Crystal record: ZrPdAl (Imma)

This crystal was built from ZrCuAl (Imma) by replacing Cu by Pd.

The geometry is from PBEsol (VASP, 500 eV cutoff) under symmetry constraints. Values from the machine-learned potential PET-MAD-S 1.6 follow a separate relaxation.

Computing times, on virtual CPUs of a shared Intel Xeon server
Method | k-points | One run
PBEsol (VASP) | 11×11×11 | 3.1 min on 1 CPU
PET-MAD-S 1.6 | n/a | under 1 s on 1 CPU
One run is the wall time to compute the 6-atom cell from scratch, at fixed geometry with those k-points, plus any analysis of its bands, orbitals and charges, which differs between methods.

The density of states is a broadened average over interpolated bands, and can be 20% or more from the value at the Fermi level itself.

Property | Method and value
Formation energy (eV/atom) | PBEsol gives −0.752, PET-MAD-S 1.6 gives −0.777
Volume per atom (Å³) | PBEsol gives 16.72, PET-MAD-S 1.6 gives 16.92
Bulk modulus (GPa) | PET-MAD-S 1.6 gives 140
Density of states at E_F (states/eV per atom) | PBEsol gives 1.07

It has no band gap in PBEsol, and the states at the Fermi level are mainly Zr d. The force field EAM disagrees on the volume per atom, giving 18.12 Å³.

At 0 K, PET-MAD-S 1.6 finds no imaginary vibration in a supercell of 48 atoms.

data_ZrPdAl
_symmetry_space_group_name_H-M 'Imma'
_symmetry_Int_Tables_number 74
_cell_length_a 5.269
_cell_length_b 5.297
_cell_length_c 7.188
_cell_angle_alpha 90
_cell_angle_beta 90
_cell_angle_gamma 90
loop_
_atom_site_label
_atom_site_fract_x
_atom_site_fract_y
_atom_site_fract_z
Al1 0.25 0.25 0.25
Pd1 0 0 0
Zr1 0 0.25 0.6278